Relaxed structures: ZnSnAs2

One point defect at a time was put into ZnSnAs2: Zn vacancy; As-on-Zn antisite; Zn-on-As antisite (next to 1 Sn and 3 Zn). The perfect cell has 28 atoms. Its lattice was held, and the atoms relaxed.

A neutral Zn vacancy in ZnSnAs2 (R3m), 28-atom cell, relaxed in r2SCAN (VASP):
{"group": "R3", "cell": {"a": 10.988, "c": 20.332}, "sites": [["As", "3a", 0, 0, 0.1519], ["As", "3a", 0, 0, 0.6269], ["As", "9b", 0.0481, 0.2383, 0.3023], ["As", "9b", 0.0504, 0.2403, 0.8187], ["As", "9b", 0.142, 0.7148, 0.6353], ["As", "9b", 0.1563, 0.7097, 0.1539], ["Sn", "3a", 0, 0, 0.0248], ["Sn", "9b", 0.046, 0.2319, 0.6914], ["Sn", "9b", 0.1434, 0.7145, 0.0278], ["Zn", "9b", 0.0548, 0.2439, 0.1752], ["Zn", "9b", 0.1405, 0.7177, 0.5083]]}

A neutral Zn vacancy in ZnSnAs2 (R3m), 28-atom cell, relaxed in PBEsol (VASP):
{"group": "R3", "cell": {"a": 10.959, "c": 20.19}, "sites": [["As", "3a", 0, 0, 0.1534], ["As", "3a", 0, 0, 0.6223], ["As", "9b", 0.0477, 0.2379, 0.3013], ["As", "9b", 0.0507, 0.2402, 0.8194], ["As", "9b", 0.1409, 0.7138, 0.6349], ["As", "9b", 0.1625, 0.7079, 0.1565], ["Sn", "3a", 0, 0, 0.0251], ["Sn", "9b", 0.0456, 0.2305, 0.6905], ["Sn", "9b", 0.144, 0.7139, 0.0287], ["Zn", "9b", 0.0571, 0.2457, 0.1743], ["Zn", "9b", 0.1392, 0.7185, 0.5081]]}

A neutral As-on-Zn antisite in ZnSnAs2 (R3m), 28-atom cell, relaxed in r2SCAN (VASP):
{"group": "R3", "cell": {"a": 10.988, "c": 20.332}, "sites": [["As", "3a", 0, 0, 0.1518], ["As", "3a", 0, 0, 0.5092], ["As", "3a", 0, 0, 0.6468], ["As", "9b", 0.0521, 0.2459, 0.3012], ["As", "9b", 0.0556, 0.2436, 0.8236], ["As", "9b", 0.139, 0.7136, 0.1444], ["As", "9b", 0.1463, 0.7205, 0.6346], ["Sn", "3a", 0, 0, 0.0239], ["Sn", "9b", 0.0496, 0.2394, 0.6977], ["Sn", "9b", 0.1437, 0.7165, 0.0179], ["Zn", "9b", 0.0485, 0.2378, 0.1767], ["Zn", "9b", 0.1507, 0.7226, 0.5099]]}

A neutral As-on-Zn antisite in ZnSnAs2 (R3m), 28-atom cell, relaxed in PBEsol (VASP):
{"group": "R3", "cell": {"a": 10.959, "c": 20.19}, "sites": [["As", "3a", 0, 0, 0.153], ["As", "3a", 0, 0, 0.511], ["As", "3a", 0, 0, 0.645], ["As", "9b", 0.0514, 0.2454, 0.3003], ["As", "9b", 0.0554, 0.2431, 0.8246], ["As", "9b", 0.1373, 0.714, 0.1461], ["As", "9b", 0.1462, 0.7196, 0.6337], ["Sn", "3a", 0, 0, 0.0242], ["Sn", "9b", 0.0501, 0.2406, 0.6973], ["Sn", "9b", 0.1437, 0.7161, 0.0185], ["Zn", "9b", 0.0482, 0.2376, 0.176], ["Zn", "9b", 0.1506, 0.7222, 0.5092]]}

A neutral Zn-on-As antisite (next to 1 Sn and 3 Zn) in ZnSnAs2 (R3m), 28-atom cell, relaxed in r2SCAN (VASP):
{"group": "R3", "cell": {"a": 10.988, "c": 20.332}, "sites": [["As", "3a", 0, 0, 0.7762], ["As", "9b", 0.0487, 0.24, 0.4437], ["As", "9b", 0.0531, 0.2374, 0.9599], ["As", "9b", 0.1413, 0.7131, 0.291], ["As", "9b", 0.1491, 0.7141, 0.7764], ["Sn", "3a", 0, 0, 0.1804], ["Sn", "9b", 0.0521, 0.2396, 0.833], ["Sn", "9b", 0.1399, 0.7155, 0.164], ["Zn", "3a", 0, 0, 0.3183], ["Zn", "3a", 0, 0, 0.6498], ["Zn", "9b", 0.0506, 0.2562, 0.3214], ["Zn", "9b", 0.145, 0.7197, 0.6523]]}

A neutral Zn-on-As antisite (next to 1 Sn and 3 Zn) in ZnSnAs2 (R3m), 28-atom cell, relaxed in PBEsol (VASP):
{"group": "R3", "cell": {"a": 10.959, "c": 20.19}, "sites": [["As", "3a", 0, 0, 0.7743], ["As", "9b", 0.0479, 0.2388, 0.4411], ["As", "9b", 0.0534, 0.2367, 0.9599], ["As", "9b", 0.1404, 0.7114, 0.2914], ["As", "9b", 0.1537, 0.7128, 0.7773], ["Sn", "3a", 0, 0, 0.1889], ["Sn", "9b", 0.0524, 0.2399, 0.8317], ["Sn", "9b", 0.139, 0.7146, 0.163], ["Zn", "3a", 0, 0, 0.3328], ["Zn", "3a", 0, 0, 0.6489], ["Zn", "9b", 0.0506, 0.2557, 0.3178], ["Zn", "9b", 0.1462, 0.7201, 0.6529]]}
